Crystal record: CoCuNi2 (P4/mmm)

CoCuNi2 was derived from CoCuAl2 (P4/mmm; itself made from NiAl by substitution) by replacing Al by Ni.

How was it computed?
The geometry is from PBE (VASP, 500 eV cutoff) under symmetry constraints. Values from the machine-learned potential MACE-MPA-0 follow a separate relaxation.

Computing times, on virtual CPUs of a shared server
Method | k-points | One run
PBE (VASP) | 13×13×6 | 3.4 min on 1 CPU
MACE-MPA-0 | n/a | under 1 s on 1 CPU
One run is the wall time to compute the 4-atom cell from scratch, at fixed geometry with those k-points, plus any analysis of its bands, orbitals and charges, which differs between methods.

The cell's proportions changed by 36% as it relaxed. The density of states is a broadened average over interpolated bands, and can be 20% or more from the value at the Fermi level itself. The Fermi velocity is from interpolated bands, which at times puts it 10 to 20% too low. Bulk CoCuNi2 was computed with parallel spins. At its relaxed geometry under PBE, the lower of two antiparallel starts ends within 15 meV per magnetic atom, so the true order is left open.

Where are the atoms?
The crystal is tetragonal (P4/mmm). Its primitive cell in JSON:
{"lattice_angstrom": [[2.5065, 0.0, 0.0], [0.0, 2.5065, 0.0], [0.0, 0.0, 7.0794]], "species": ["Ni", "Ni", "Co", "Cu"], "fractional": [[0.5, 0.5, 0.2581], [0.5, 0.5, 0.7419], [0.0, 0.0, 0.5], [0.0, 0.0, 0.0]]}

What is known of its stability?
At 0 K, MACE-MPA-0 finds no imaginary vibration in a supercell of 64 atoms.

What does the calculation predict?
Property | PBE | MACE-MPA-0
Formation energy (eV/atom) | 0.008 | 0.002
Spin moment per atom (μB) | 0.67 | n/a
Volume per atom (Å³) | 11.12 | 11.26
Bulk modulus (GPa) | n/a | 180
Density of states at E_F (states/eV per atom) | 0.82 | n/a
Mean Fermi velocity (10⁵ m/s) | 3.4 | n/a

It has no band gap in PBE, and the states at the Fermi level are mainly Ni d and Co d.